Relaxed structures: Al2AsSb

In Al2AsSb, one Sb atom in 8 (site 1 of 3) was replaced by Se, Sn or Bi. All runs used one cell of 32 atoms, in which the atoms and the lattice relaxed.

Al2AsSb (Cm), relaxed in HSE06:
{"group": "Cm", "cell": {"a": 7.762, "b": 25.215, "c": 3.873, "beta": 119.87}, "sites": [["Al", "4b", 0.0109, 0.0711, 0.0109], ["Al", "4b", 0.0211, 0.1898, 0.0213], ["Al", "4b", 0.4807, 0.1942, 0.9805], ["Al", "4b", 0.4861, 0.0683, 0.9862], ["As", "4b", 0.1724, 0.1298, 0.6725], ["As", "4b", 0.3335, 0.2526, 0.3333], ["Sb", "2a", 0.3236, 0, 0.3238], ["Sb", "2a", 0.3384, 0.5, 0.3384], ["Sb", "4b", 0.1642, 0.3707, 0.6642]]}

Se substituting for Sb (site 1 of 3) in Al2AsSb (Cm), 1 in 8, relaxed in r2SCAN:
32
Lattice="-7.7245 0 -0.0059 3.8569 -0.0043 -6.727 -1.9338 -12.6186 -3.375" pbc="T T T"
As -3.862 -9.407 -8.949
As -0.007 -9.322 -8.927
As -1.987 -6.211 -7.886
As 1.975 -6.231 -7.882
Al -3.863 -7.783 -6.898
Al -0.008 -7.665 -6.871
Al -3.884 -10.927 -6.82
Al 0.012 -10.913 -6.841
Al -3.869 -1.792 -6.736
Al -0.009 -1.723 -6.661
Al -3.874 -4.88 -6.565
Al -0.006 -4.766 -6.585
Sb -5.817 -9.335 -5.631
Sb -1.914 -9.33 -5.645
As -1.932 -3.274 -5.601
As 1.919 -3.281 -5.607
Sb -3.841 -12.607 -4.474
As -3.864 -6.378 -4.471
Sb -3.876 -0.042 -4.542
Sb 0.004 -0.016 -4.5
As -0.002 -6.303 -4.441
Al -5.784 -4.908 -3.485
Al -1.946 -4.914 -3.477
Al -5.844 -1.739 -3.435
Al -1.889 -1.729 -3.433
Al -5.79 -10.859 -3.304
Al -1.936 -10.844 -3.296
Al -5.814 -7.851 -3.229
Al -1.906 -7.865 -3.236
Se -0.011 -3.188 -2.292
Sb -3.86 -3.261 -2.236
Sb -5.823 -0.01 -1.115

Se substituting for Sb (site 1 of 3) in Al2AsSb (Cm), 1 in 8, relaxed in PBEsol:
32
Lattice="-7.6232 0 -0.0052 3.8069 -0.0031 -6.6869 -1.9081 -12.7274 -3.3521" pbc="T T T"
As -3.816 -9.478 -8.884
As -0.007 -9.407 -8.868
As 1.94 -6.269 -7.834
As -1.952 -6.247 -7.837
Al -3.81 -7.809 -6.854
Al -3.84 -11.012 -6.785
Al 0.02 -11.007 -6.804
Al -0.012 -7.721 -6.836
Al -3.812 -1.82 -6.699
Al -0.008 -1.753 -6.619
Al -3.824 -4.897 -6.532
Al 0 -4.824 -6.545
Sb -5.74 -9.401 -5.582
Sb -1.891 -9.412 -5.593
As -1.899 -3.296 -5.567
As 1.891 -3.294 -5.57
Sb -3.791 -12.716 -4.473
As -3.816 -6.448 -4.455
Sb -3.819 -0.063 -4.513
Sb 0.003 -0.015 -4.472
As -0.002 -6.386 -4.426
Al -1.915 -4.956 -3.464
Al -5.715 -4.944 -3.473
Al -5.772 -1.788 -3.402
Al -1.855 -1.786 -3.402
Al -5.711 -10.92 -3.269
Al -1.913 -10.925 -3.257
Al -5.74 -7.892 -3.2
Al -1.886 -7.911 -3.213
Se -0.006 -3.26 -2.264
Sb -3.81 -3.304 -2.213
Sb -5.743 -0.002 -1.133

Se substituting for Sb (site 1 of 3) in Al2AsSb (Cm), 1 in 8, relaxed in HSE06:
32
Lattice="-7.6966 -0.0001 -0.0064 3.8426 -0.0043 -6.7 -1.9273 -12.6145 -3.3618" pbc="T T T"
As -3.847 -9.413 -8.912
As -0.006 -9.319 -8.897
As -1.982 -6.202 -7.855
As 1.97 -6.226 -7.851
Al -3.849 -7.781 -6.873
Al -3.873 -10.926 -6.789
Al 0.013 -10.901 -6.816
Al -0.009 -7.667 -6.849
Al -3.856 -1.791 -6.715
Al -0.007 -4.768 -6.557
Al -0.011 -1.715 -6.635
Al -3.862 -4.873 -6.536
Sb -5.796 -9.33 -5.608
Sb -1.907 -9.325 -5.623
As -1.924 -3.266 -5.581
As 1.908 -3.277 -5.588
Sb -3.826 -12.603 -4.459
As -3.85 -6.382 -4.453
Sb -3.866 -0.045 -4.522
Sb 0.006 -0.016 -4.479
As -0.002 -6.306 -4.422
Al -5.762 -4.904 -3.474
Al -1.939 -4.909 -3.464
Al -5.829 -1.745 -3.419
Al -1.879 -1.733 -3.416
Al -5.769 -10.859 -3.291
Al -1.927 -10.844 -3.283
Al -1.894 -7.861 -3.221
Al -5.796 -7.848 -3.213
Se -0.013 -3.19 -2.281
Sb -3.846 -3.259 -2.223
Sb -5.804 -0.007 -1.117

Sn substituting for Sb (site 1 of 3) in Al2AsSb (Cm), 1 in 8, relaxed in r2SCAN:
32
Lattice="-7.6751 0.0003 0.0004 3.838 0.0002 -6.8312 -1.9181 -12.6609 -3.4147" pbc="T T T"
As -3.842 -9.372 -9.055
As 0.007 -9.371 -9.065
Sb -5.756 -12.658 -8.078
Sb -1.916 -12.631 -8.102
As -1.923 -6.26 -7.973
As 1.925 -6.259 -7.967
Al -0.004 -7.751 -6.976
Al -3.833 -7.73 -6.973
Al -3.825 -10.959 -6.924
Al -0.01 -10.939 -6.923
Al -3.841 -4.785 -6.657
Al 0.003 -4.818 -6.692
Al -3.836 -1.856 -6.693
Al -0.001 -1.81 -6.747
Sb -5.749 -9.393 -5.708
Sb -1.926 -9.375 -5.695
As -1.895 -3.294 -5.602
As 1.895 -3.284 -5.599
As -3.841 -6.389 -4.558
As 0.005 -6.409 -4.566
Al -1.92 -4.95 -3.565
Al -5.754 -4.944 -3.57
Al -1.916 -1.653 -3.528
Al -5.76 -1.646 -3.524
Al -1.914 -10.871 -3.36
Al -5.76 -10.841 -3.355
Al -5.762 -7.866 -3.267
Al -1.91 -7.871 -3.262
Sb -3.839 -3.268 -2.268
Sn -0.001 -3.275 -2.237
Sb -5.766 -0.016 -1.136
Sb -1.906 -0.023 -1.135

Sn substituting for Sb (site 1 of 3) in Al2AsSb (Cm), 1 in 8, relaxed in PBEsol:
32
Lattice="-7.5325 0.0003 -0.0021 3.7645 0.0004 -6.7869 -1.8836 -12.836 -3.3935" pbc="T T T"
As -3.77 -9.498 -8.987
As 0 -9.503 -8.998
Sb -1.886 -12.809 -8.062
Sb -5.65 -12.825 -8.036
As -1.887 -6.325 -7.929
As 1.884 -6.324 -7.924
Al -0.005 -7.835 -6.951
Al -3.754 -11.107 -6.888
Al -0.015 -11.092 -6.89
Al -3.765 -7.814 -6.942
Al -3.766 -1.876 -6.66
Al -0.003 -1.852 -6.704
Al -3.769 -4.866 -6.599
Al 0 -4.887 -6.636
Sb -5.645 -9.513 -5.664
Sb -1.89 -9.495 -5.648
As -1.866 -3.332 -5.556
As 1.862 -3.325 -5.55
As 0.002 -6.533 -4.558
As -3.768 -6.508 -4.536
Al -5.656 -5.043 -3.554
Al -1.877 -5.043 -3.55
Al -5.658 -1.678 -3.498
Al -1.878 -1.688 -3.5
Al -5.653 -10.975 -3.332
Al -1.88 -10.984 -3.324
Al -5.654 -7.968 -3.239
Al -1.877 -7.966 -3.231
Sb -3.77 -3.328 -2.25
Sn 0.001 -3.345 -2.218
Sb -5.666 -0.01 -1.145
Sb -1.867 -0.018 -1.143

Sn substituting for Sb (site 1 of 3) in Al2AsSb (Cm), 1 in 8, relaxed in HSE06:
32
Lattice="-7.5353 0.0002 -0.0021 3.7658 0.0048 -6.8401 -1.8844 -12.7799 -3.412" pbc="T T T"
As 0.004 -9.451 -9.073
As -3.774 -9.446 -9.059
Sb -1.888 -12.733 -8.155
Sb -5.652 -12.772 -8.111
As -1.888 -6.315 -7.974
As 1.884 -6.31 -7.967
Al -3.766 -7.792 -6.981
Al -0.006 -7.815 -6.988
Al -3.755 -11.065 -6.945
Al -0.016 -11.043 -6.949
Al -0.006 -1.848 -6.751
Al 0 -4.867 -6.692
Al -3.766 -1.89 -6.686
Al -3.772 -4.84 -6.644
Sb -5.645 -9.488 -5.71
Sb -1.894 -9.472 -5.686
As -1.858 -3.325 -5.583
As 1.854 -3.313 -5.58
As -3.77 -6.457 -4.555
As 0.002 -6.492 -4.581
Al -5.663 -5.004 -3.576
Al -1.873 -5.009 -3.563
Al -1.87 -1.651 -3.536
Al -5.67 -1.635 -3.536
Al -5.656 -10.915 -3.362
Al -1.88 -10.948 -3.35
Al -5.657 -7.927 -3.264
Al -1.875 -7.931 -3.254
Sb -3.776 -3.293 -2.262
Sn 0.003 -3.304 -2.212
Sb -5.662 -0.011 -1.163
Sb -1.872 -0.03 -1.16

Bi substituting for Sb (site 1 of 3) in Al2AsSb (Cm), 1 in 8, relaxed in r2SCAN:
32
Lattice="-7.7917 0.0012 0.0051 3.9004 0.0081 -6.7972 -1.9437 -12.604 -3.3792" pbc="T T T"
As -3.886 -9.33 -9.01
As 0.007 -9.333 -9.016
Sb -5.836 -12.536 -7.976
As -1.938 -6.237 -7.919
As 1.952 -6.235 -7.919
Al -3.877 -10.861 -6.859
Al -0.008 -10.853 -6.868
Al -3.892 -7.705 -6.927
Al 0.01 -7.705 -6.92
Al 0.002 -4.779 -6.65
Al -3.892 -1.756 -6.658
Al 0.005 -1.794 -6.715
Al -3.89 -4.775 -6.592
Sb -5.838 -9.336 -5.653
Sb -1.942 -9.319 -5.661
As -1.951 -3.263 -5.593
As 1.959 -3.26 -5.592
Sb -0.001 0.005 -4.596
As -3.892 -6.392 -4.527
As 0.007 -6.354 -4.53
Al -1.983 -4.929 -3.556
Al -5.8 -4.937 -3.549
Al -5.794 -1.628 -3.501
Al -1.994 -1.635 -3.505
Al -1.946 -10.838 -3.35
Al -5.837 -10.861 -3.326
Al -5.849 -7.863 -3.221
Al -1.933 -7.846 -3.223
Sb -3.895 -3.259 -2.281
Bi 0.004 -3.255 -2.273
Sb -5.843 -0.018 -1.096
Sb -1.954 -0.019 -1.102

Bi substituting for Sb (site 1 of 3) in Al2AsSb (Cm), 1 in 8, relaxed in PBEsol:
32
Lattice="-7.586 -0.0003 -0.0029 3.7905 0.0039 -6.7861 -1.8984 -12.8207 -3.3871" pbc="T T T"
As -3.794 -9.504 -8.987
As -0.008 -9.494 -8.987
Sb -5.692 -12.751 -8.023
As -1.899 -6.323 -7.929
As 1.893 -6.314 -7.926
Al -3.802 -7.824 -6.956
Al -3.772 -11.079 -6.862
Al -0.027 -11.066 -6.872
Al 0.003 -7.812 -6.938
Al -0.001 -1.862 -6.7
Al -3.792 -4.886 -6.574
Al -0.006 -4.874 -6.631
Al -3.796 -1.825 -6.633
Sb -5.693 -9.497 -5.649
Sb -1.898 -9.464 -5.645
As -1.903 -3.323 -5.567
As 1.898 -3.325 -5.561
Sb -0.003 0.001 -4.642
As -3.796 -6.539 -4.542
As -0.001 -6.492 -4.541
Al -5.654 -5.05 -3.563
Al -1.936 -5.04 -3.569
Al -5.643 -1.659 -3.513
Al -1.946 -1.665 -3.513
Al -5.685 -10.998 -3.324
Al -1.905 -10.968 -3.34
Al -5.703 -7.982 -3.229
Al -1.886 -7.962 -3.216
Sb -3.796 -3.326 -2.264
Bi 0.001 -3.322 -2.24
Sb -5.694 -0.009 -1.137
Sb -1.895 -0.017 -1.138

Bi substituting for Sb (site 1 of 3) in Al2AsSb (Cm), 1 in 8, relaxed in HSE06:
32
Lattice="-7.7222 0.0011 0.0035 3.8643 0.0081 -6.7747 -1.9271 -12.6573 -3.3689" pbc="T T T"
As -3.851 -9.372 -8.985
As 0.003 -9.373 -8.987
Sb -5.786 -12.578 -7.971
As -1.921 -6.258 -7.89
As 1.932 -6.255 -7.889
Al -3.86 -7.743 -6.908
Al 0.01 -7.74 -6.897
Al -3.84 -10.9 -6.842
Al -0.014 -10.891 -6.85
Al 0.005 -1.823 -6.683
Al -3.855 -4.81 -6.566
Al 0.001 -4.81 -6.621
Al -3.859 -1.777 -6.622
Sb -5.788 -9.382 -5.641
Sb -1.927 -9.357 -5.644
As -1.935 -3.281 -5.567
As 1.942 -3.279 -5.564
Sb -0.003 0.007 -4.607
As -3.858 -6.428 -4.509
As 0.006 -6.387 -4.511
Al -5.749 -4.964 -3.532
Al -1.965 -4.956 -3.541
Al -5.742 -1.628 -3.501
Al -1.979 -1.638 -3.508
Al -5.783 -10.89 -3.32
Al -1.932 -10.863 -3.341
Al -5.797 -7.892 -3.214
Al -1.918 -7.873 -3.209
Sb -3.861 -3.263 -2.271
Bi 0.003 -3.259 -2.254
Sb -5.79 -0.017 -1.1
Sb -1.935 -0.022 -1.108
